Relaxed structures: Si

One point defect at a time was put into pure Si: Si vacancy (site 1 of 2); Si vacancy (site 2 of 2); C interstitial. The perfect cell has 32 atoms. Its lattice was held, and the atoms relaxed.

A neutral Si vacancy (site 1 of 2) in Si (R-3), 32-atom cell, relaxed in PBE (VASP):
{"group": "R3", "cell": {"a": 9.446, "c": 22.627}, "sites": [["Si", "3a", 0, 0, 0.0404], ["Si", "3a", 0, 0, 0.3192], ["Si", "3a", 0, 0, 0.4259], ["Si", "3a", 0, 0, 0.5737], ["Si", "3a", 0, 0, 0.6824], ["Si", "3a", 0, 0, 0.8194], ["Si", "3a", 0, 0, 0.9319], ["Si", "9b", 0.0132, 0.2591, 0.5606], ["Si", "9b", 0.0368, 0.2666, 0.3147], ["Si", "9b", 0.0383, 0.265, 0.0636], ["Si", "9b", 0.0481, 0.4431, 0.4822], ["Si", "9b", 0.0939, 0.6733, 0.8588], ["Si", "9b", 0.0973, 0.6954, 0.3549], ["Si", "9b", 0.0991, 0.6959, 0.1064], ["Si", "9b", 0.1064, 0.7157, 0.6017]]}

A neutral Si vacancy (site 2 of 2) in Si (R-3), 32-atom cell, relaxed in PBE (VASP):
31
Lattice="0 5.4536 -7.5423 4.723 -2.7268 -7.5423 -4.723 -2.7268 -7.5423" pbc="T T T"
Si -0.105 -0.015 -20.956
Si 0.063 0.002 -18.509
Si -1.413 -1.927 -15.589
Si 2.364 -0.148 -15.456
Si -0.002 -0.037 -15.463
Si -0.883 2.173 -15.522
Si -0.932 -3.258 -13.689
Si -2.416 2.425 -13.688
Si 2.383 1.353 -13.207
Si 0.167 -0.018 -13.016
Si 0.993 -2.229 -12.74
Si -2.246 0.269 -12.744
Si 3.692 -0.465 -11.875
Si -2.396 -3.094 -11.826
Si -1.397 3.533 -11.811
Si 2.42 2.842 -10.976
Si -3.781 0.518 -10.91
Si 1.475 -3.563 -10.841
Si -1.399 -1.949 -9.919
Si 2.368 -0.297 -9.917
Si -0.954 2.198 -9.865
Si 0.008 -0.012 -9.722
Si 2.416 -2.469 -8.969
Si -3.264 -0.811 -8.968
Si 1.014 3.22 -9.024
Si 0.092 -0.074 -7.268
Si -2.265 0.336 -7.06
Si 1.46 1.886 -7.078
Si 1.09 -2.298 -7.014
Si -0.031 0.04 -4.076
Si 0.055 -0.023 -1.62

A neutral C interstitial in Si (R-3), 32-atom cell, relaxed in PBE (VASP):
33
Lattice="0 5.4536 -7.5423 4.723 -2.7268 -7.5423 -4.723 -2.7268 -7.5423" pbc="T T T"
Si 0.084 -0.056 -20.989
Si -0.075 0.067 -18.569
Si -1.058 2.055 -15.723
Si -1.429 -1.908 -15.472
Si 2.359 -0.325 -15.528
Si -0.008 -0.042 -15.317
Si -0.706 -3.344 -13.761
Si 3.327 0.848 -13.687
Si -2.298 2.525 -13.723
Si 0.06 0.01 -12.886
Si 1 -2.166 -12.692
Si 1.455 1.884 -12.715
Si -2.209 0.526 -12.538
Si -2.308 -2.995 -12.106
Si -1.432 3.599 -11.794
Si 3.638 -0.342 -11.673
Si 2.27 3.135 -10.861
Si 1.408 -3.553 -10.824
Si -3.828 0.624 -10.76
Si -1.455 -1.849 -10.044
Si -0.903 2.233 -9.857
Si 2.269 -0.193 -9.787
Si -0.031 0.049 -9.495
Si 2.405 -2.421 -8.987
Si -3.288 -0.82 -8.93
Si 0.95 3.272 -8.801
Si 0.866 -2.482 -7.185
Si -0.001 -0.359 -7.031
Si -2.299 0.233 -7.013
Si 1.614 1.9 -6.649
C 0.922 0.455 -5.562
Si -0.302 0.221 -4.136
Si 0.045 0.01 -1.706
